Relaxed structures: Sc2SnO2

Films of Sc2SnO2 with (100) faces were cut to different thicknesses. Each has the bulk's composition, and bare surfaces. Indices refer to the conventional cell of the ordered crystal (I4/mmm). The in-plane lattice was held at the bulk's, and all atoms relaxed.

Sc2SnO2 (I4/mmm), relaxed in rVV10 (our DFT code):
{"group": "I4/mmm", "cell": {"a": 3.628, "c": 13.298}, "sites": [["O", "4d", 0, 0.5, 0.25], ["Sc", "4e", 0, 0, 0.3263], ["Sn", "2a", 0, 0, 0]]}

Sc2SnO2 (I4/mmm), relaxed in SG4 (VASP):
{"group": "I4/mmm", "cell": {"a": 3.563, "c": 13.133}, "sites": [["O", "4d", 0, 0.5, 0.25], ["Sc", "4e", 0, 0, 0.3273], ["Sn", "2a", 0, 0, 0]]}

Sc2SnO2 (I4/mmm), relaxed in LDA (CP2K):
{"group": "I4/mmm", "cell": {"a": 3.525, "c": 12.967}, "sites": [["O", "4d", 0, 0.5, 0.25], ["Sc", "4e", 0, 0, 0.3276], ["Sn", "2a", 0, 0, 0]]}

The (100) surface of Sc2SnO2 (I4/mmm), 3.6 Å film, relaxed in PBEsol (GPAW):
10
Lattice="13.111 0 0 0 3.561 0 0 0 14.7802" pbc="T T F"
Sn 6.556 1.781 6.022
O 2.688 0 6.576
O 10.423 0 6.576
Sc 2.093 1.781 7.323
Sc 11.018 1.781 7.323
Sc 4.462 0 7.457
Sc 8.649 0 7.457
O 3.868 1.781 8.204
O 9.243 1.781 8.204
Sn 0 0 8.758

The (100) surface of Sc2SnO2 (I4/mmm), 3.6 Å film, relaxed in rVV10 (our DFT code):
10
Lattice="13.2992 0 0 0 3.6278 0 0 0 14.7802" pbc="T T F"
Sn 6.65 1.814 6.003
O 2.72 0 6.571
O 10.579 0 6.571
Sc 2.127 1.814 7.308
Sc 11.172 1.814 7.308
Sc 4.522 0 7.473
Sc 8.777 0 7.473
O 3.929 1.814 8.209
O 9.37 1.814 8.209
Sn 0 0 8.777

The (100) surface of Sc2SnO2 (I4/mmm), 3.6 Å film, relaxed in SG4 (VASP):
10
Lattice="13.1333 0 0 0 3.5627 0 0 0 14.7802" pbc="T T F"
Sn 6.567 1.781 5.997
O 2.694 0 6.571
O 10.439 0 6.571
Sc 2.097 1.781 7.321
Sc 11.036 1.781 7.321
Sc 4.47 0 7.459
Sc 8.663 0 7.459
O 3.872 1.781 8.209
O 9.261 1.781 8.209
Sn 0 0 8.784

The (100) surface of Sc2SnO2 (I4/mmm), 3.6 Å film, relaxed in r2SCAN (our DFT code):
10
Lattice="13.2974 0 0 0 3.5829 0 0 0 14.7802" pbc="T T F"
Sn 6.649 1.791 5.996
O 2.722 0 6.587
O 10.575 0 6.587
Sc 2.134 1.791 7.341
Sc 11.164 1.791 7.341
Sc 4.515 0 7.439
Sc 8.782 0 7.439
O 3.926 1.791 8.194
O 9.371 1.791 8.194
Sn 0 0 8.785

The (100) surface of Sc2SnO2 (I4/mmm), 3.6 Å film, relaxed in LDA (CP2K):
10
Lattice="12.9677 0 0 0 3.5252 0 0 0 14.7802" pbc="T T F"
Sn 6.484 1.763 6.141
O 2.694 0 6.562
O 10.274 0 6.562
Sc 2.068 1.763 7.278
Sc 10.9 1.763 7.278
Sc 4.416 0 7.503
Sc 8.551 0 7.503
O 3.79 1.763 8.218
O 9.178 1.763 8.218
Sn 0 0 8.639

The (100) surface of Sc2SnO2 (I4/mmm), 5.3 Å film, relaxed in PBEsol (GPAW):
15
Lattice="13.111 0 0 0 3.561 0 0 0 16.5605" pbc="T T F"
O 2.961 0 6.383
O 10.15 0 6.383
Sc 2.091 1.781 6.638
Sc 11.02 1.781 6.638
Sn 6.556 1.781 6.858
Sn 0 0 8.28
Sc 4.121 0 8.28
Sc 8.99 0 8.28
O 3.196 1.781 8.28
O 9.915 1.781 8.28
Sn 6.556 1.781 9.702
Sc 2.091 1.781 9.923
Sc 11.02 1.781 9.923
O 2.961 0 10.178
O 10.15 0 10.178

The (100) surface of Sc2SnO2 (I4/mmm), 5.3 Å film, relaxed in rVV10 (our DFT code):
15
Lattice="13.2992 0 0 0 3.6278 0 0 0 16.5605" pbc="T T F"
O 2.999 0 6.349
O 10.3 0 6.349
Sc 2.142 1.814 6.608
Sc 11.157 1.814 6.608
Sn 6.65 1.814 6.82
Sn 0 0 8.28
Sc 4.191 0 8.28
Sc 9.108 0 8.28
O 3.26 1.814 8.28
O 10.039 1.814 8.28
Sn 6.65 1.814 9.74
Sc 2.142 1.814 9.952
Sc 11.157 1.814 9.952
O 2.999 0 10.211
O 10.3 0 10.211

The (100) surface of Sc2SnO2 (I4/mmm), 5.3 Å film, relaxed in SG4 (VASP):
15
Lattice="13.1333 0 0 0 3.5627 0 0 0 16.5605" pbc="T T F"
O 2.965 0 6.373
O 10.168 0 6.373
Sc 2.092 1.781 6.634
Sc 11.041 1.781 6.634
Sn 6.567 1.781 6.854
Sn 0 0 8.28
Sc 4.128 0 8.28
Sc 9.005 0 8.28
O 3.2 1.781 8.28
O 9.934 1.781 8.28
Sn 6.567 1.781 9.707
Sc 2.092 1.781 9.927
Sc 11.041 1.781 9.927
O 2.965 0 10.187
O 10.168 0 10.187

The (100) surface of Sc2SnO2 (I4/mmm), 5.3 Å film, relaxed in r2SCAN (our DFT code):
15
Lattice="13.2974 0 0 0 3.5829 0 0 0 16.5605" pbc="T T F"
O 3.005 0 6.375
O 10.293 0 6.375
Sc 2.148 1.791 6.632
Sc 11.149 1.791 6.632
Sn 6.649 1.791 6.85
Sn 0 0 8.28
Sc 4.196 0 8.28
Sc 9.101 0 8.28
O 3.258 1.791 8.28
O 10.04 1.791 8.28
Sn 6.649 1.791 9.71
Sc 2.148 1.791 9.928
Sc 11.149 1.791 9.928
O 3.005 0 10.185
O 10.293 0 10.185

The (100) surface of Sc2SnO2 (I4/mmm), 5.3 Å film, relaxed in LDA (CP2K):
15
Lattice="12.9677 0 0 0 3.5252 0 0 0 16.5605" pbc="T T F"
O 2.93 0 6.41
O 10.037 0 6.41
Sc 2.058 1.763 6.652
Sc 10.909 1.763 6.652
Sn 6.484 1.763 6.882
Sn 0 0 8.28
Sc 4.076 0 8.28
Sc 8.891 0 8.28
O 3.156 1.763 8.28
O 9.812 1.763 8.28
Sn 6.484 1.763 9.679
Sc 2.058 1.763 9.908
Sc 10.909 1.763 9.908
O 2.93 0 10.151
O 10.037 0 10.151

The (100) surface of Sc2SnO2 (I4/mmm), 7.1 Å film, relaxed in PBEsol (GPAW):
20
Lattice="13.111 0 0 0 3.561 0 0 0 18.3407" pbc="T T F"
O 2.96 0 6.328
O 10.151 0 6.328
Sc 2.103 1.781 6.692
Sc 11.008 1.781 6.692
Sn 6.556 1.781 7.271
Sn 0 0 8.145
Sc 4.159 0 8.081
Sc 8.953 0 8.081
O 3.182 1.781 8.292
O 9.929 1.781 8.292
O 3.373 0 10.048
O 9.738 0 10.048
Sn 6.556 1.781 10.195
Sc 2.397 1.781 10.26
Sc 10.714 1.781 10.26
Sn 0 0 11.07
Sc 4.452 0 11.649
Sc 8.659 0 11.649
O 3.596 1.781 12.013
O 9.515 1.781 12.013

The (100) surface of Sc2SnO2 (I4/mmm), 7.1 Å film, relaxed in SG4 (VASP):
20
Lattice="13.1333 0 0 0 3.5627 0 0 0 18.3407" pbc="T T F"
O 2.947 0 6.323
O 10.186 0 6.323
Sc 2.094 1.781 6.7
Sc 11.039 1.781 6.7
Sn 6.567 1.781 7.212
Sc 4.169 0 8.078
Sc 8.964 0 8.078
Sn 0 0 8.2
O 3.19 1.781 8.292
O 9.944 1.781 8.292
O 3.377 0 10.049
O 9.756 0 10.049
Sn 6.567 1.781 10.14
Sc 2.397 1.781 10.263
Sc 10.736 1.781 10.263
Sn 0 0 11.129
Sc 4.472 0 11.641
Sc 8.661 0 11.641
O 3.619 1.781 12.018
O 9.514 1.781 12.018

The (100) surface of Sc2SnO2 (I4/mmm), 7.1 Å film, relaxed in LDA (CP2K):
20
Lattice="12.9677 0 0 0 3.5252 0 0 0 18.3407" pbc="T T F"
O 2.937 0 6.36
O 10.031 0 6.36
Sc 2.078 1.763 6.708
Sc 10.89 1.763 6.708
Sn 6.484 1.763 7.322
Sn 0 0 8.128
Sc 4.118 0 8.094
Sc 8.85 0 8.094
O 3.142 1.763 8.302
O 9.826 1.763 8.302
O 3.342 0 10.039
O 9.625 0 10.039
Sc 2.366 1.763 10.247
Sn 6.484 1.763 10.212
Sc 10.602 1.763 10.247
Sn 0 0 11.019
Sc 4.406 0 11.633
Sc 8.562 0 11.633
O 3.547 1.763 11.981
O 9.42 1.763 11.981
